Hexagonal Mg2Pt3O8 from first principles

Mg2Pt3O8 was built from Mg2Ni3O8 (P63mc) by replacing Ni by Pt.

The geometry is from PBEsol (our DFT code, 420 eV cutoff) under symmetry constraints. Single-point runs followed with the hybrid HSE06 (VASP) and rSCAN (VASP). Values from the machine-learned potential PET-OMAD-S follow a separate relaxation.

Computing times, on virtual CPUs of a shared Intel Xeon (Granite Rapids) server
Method | k-points | One run
PBEsol (our DFT code) | 4×4×3 | 2.5 min on 1 CPU
rSCAN (VASP) | 4×4×3 | not given
HSE06 (VASP) | 3×3×1 | not given
PET-OMAD-S | n/a | under 1 s on 1 CPU
One run is the wall time to compute the 26-atom cell from scratch, at fixed geometry with those k-points, plus any analysis of its bands, orbitals and charges, which differs between methods.

The HSE06 k-mesh misses a band edge, which was reached by a step of 0.08 eV along the PBEsol bands. Spin-orbit coupling is left out of the properties listed below, though the crystal holds Pt. In PBEsol, the conduction edge lies off the points of symmetry and was only roughly located, which at times puts the electron mass 10% or more off.

data_Mg2Pt3O8
_symmetry_space_group_name_H-M 'P63mc'
_symmetry_Int_Tables_number 186
_cell_length_a 6.157
_cell_length_b 6.157
_cell_length_c 8.965
_cell_angle_alpha 90
_cell_angle_beta 90
_cell_angle_gamma 120
loop_
_atom_site_label
_atom_site_fract_x
_atom_site_fract_y
_atom_site_fract_z
O1 0.3217 0.1608 0.137
O2 0.0332 0.5166 0.3714
O3 0 0 0.3535
O4 0.3333 0.6667 0.1381
Mg1 0.6667 0.3333 0.0313
Mg2 0.6667 0.3333 0.4038
Pt1 0.1653 0.3306 0.2471

Pt has 6 O at 2.00 to 2.04 Å.

Property | Method and value
Band gap (eV) | PBEsol gives 1.11, HSE06 gives 2.92, rSCAN gives 1.48
Formation energy (eV/atom) | PBEsol gives −1.246
Volume per atom (Å³) | PBEsol gives 11.32, PET-OMAD-S gives 11.33
Bulk modulus (GPa) | PBEsol gives 138, PET-OMAD-S gives 135
Harmonic-mean electron mass (m_e) | PBEsol gives 1.326
Harmonic-mean hole mass (m_e) | PBEsol gives 4.19
Shear modulus (GPa) | PBEsol gives 56, PET-OMAD-S gives 58

In PBEsol the gap is nearly direct; the valence edge is mainly O p and Pt d; the conduction edge is mainly Pt d and O p.

At 0 K, PBEsol finds no imaginary vibration at the zone centre.